Relaxed structures: YAlI4

In YAlI4, a fraction x of the Al atoms was replaced by In. Every composition used one cell of 12 atoms with 2 of these sites, and the atoms and the lattice relaxed.

YAlI4 (started in C2/m), relaxed in LDA (CP2K):
{"group": "P-1", "cell": {"a": 4.284, "b": 7.828, "c": 7.859, "alpha": 118.19, "beta": 90.0, "gamma": 105.88}, "sites": [["Al", "1f", 0.5, 0, 0.5], ["I", "2i", 0.1269, 0.2538, 0.8134], ["I", "2i", 0.37, 0.74, 0.7159], ["Y", "1a", 0, 0, 0]]}

Y2AlInI8 (P-1), relaxed in rVV10 (our DFT code):
{"group": "P-1", "cell": {"a": 8.064, "b": 8.327, "c": 8.926, "alpha": 105.53, "beta": 106.06, "gamma": 109.25}, "sites": [["Al", "1e", 0.5, 0.5, 0], ["I", "2i", 0.0031, 0.2718, 0.3187], ["I", "2i", 0.0091, 0.2747, 0.8208], ["I", "2i", 0.428, 0.171, 0.1425], ["I", "2i", 0.4286, 0.1685, 0.6562], ["In", "1h", 0.5, 0.5, 0.5], ["Y", "1a", 0, 0, 0], ["Y", "1b", 0, 0, 0.5]]}

Y2AlInI8 (P-1), relaxed in LDA (CP2K):
{"group": "P-1", "cell": {"a": 7.888, "b": 8.16, "c": 8.647, "alpha": 105.34, "beta": 105.92, "gamma": 110.64}, "sites": [["Al", "1e", 0.5, 0.5, 0], ["I", "2i", 0.0087, 0.2727, 0.3203], ["I", "2i", 0.0202, 0.2783, 0.8245], ["I", "2i", 0.4323, 0.1765, 0.144], ["I", "2i", 0.4329, 0.1745, 0.66], ["In", "1h", 0.5, 0.5, 0.5], ["Y", "1a", 0, 0, 0], ["Y", "1b", 0, 0, 0.5]]}
